Crystal record: AuZn5 (P-62m)

The starting structure is a calculated one, made by putting other elements into a structure from the Materials Project or the Crystallography Open Database and relaxing it with the learned potential PET-OMat.

Method
Our DFT code relaxed the cell in r2SCAN, with our DFT code's soft PAW datasets, plane waves to 500 eV, Gaussian smearing of 0.1 eV. A copy was also relaxed with PBEsol (our DFT code), the machine-learned potential PET-OMat-S and the hybrid HSE06 (our DFT code).

Computing times, on virtual CPUs of a shared AMD EPYC server
Method | k-points | One run
r2SCAN (our DFT code) | 9×9×9 | 45 s on 1 CPU
r2SCAN (VASP) | 9×9×9 | not given
PBEsol (our DFT code) | 9×9×9 | 21 s on 1 CPU
rMS-RPBEl (VASP) | 9×9×9 | not given
MS2 (VASP) | 9×9×9 | not given
HSE06 (our DFT code) | 9×9×9 | 82 s on 8 CPUs
HISS (our DFT code) | 9×9×9 | 49 s on 8 CPUs
PET-OMat-S | n/a | under 1 s on 1 CPU
One run is the wall time to compute the 6-atom cell from scratch, at fixed geometry with those k-points, plus any analysis of its bands, orbitals and charges, which differs between methods.

HSE06 tends to make a metal's bands too wide and its moments too large, so a GGA is often nearer to measurement. The density of states is a broadened average over interpolated bands, and can be 20% or more from the value at the Fermi level itself.

Properties
Property | Method and value
Formation energy (eV/atom) | r2SCAN gives −0.116, PBEsol gives −0.123, PET-OMat-S gives −0.109, HSE06 gives −0.138
Bulk modulus (GPa) | PBEsol gives 113, PET-OMat-S gives 75, HSE06 gives 96
Density of states within 0.4 eV of E_F (states/eV per atom) | r2SCAN gives 0.17, PBEsol gives 0.18, HSE06 gives 0.15
Shear modulus (GPa) | PET-OMat-S gives 23, HSE06 gives 52

Stability
At 0 K, PBEsol finds no imaginary vibration at the zone centre.

Structure
The crystal is hexagonal (P-62m). Its primitive cell in extended XYZ format, in Å:
6
Lattice="4.7904 0 0 -2.3952 4.1486 0 0 0 4.38" pbc="T T T"
Zn 0 2.766 0
Zn 2.395 1.383 0
Zn 1.638 0 2.19
Zn 1.576 2.73 2.19
Zn -0.819 1.418 2.19
Au 0 0 0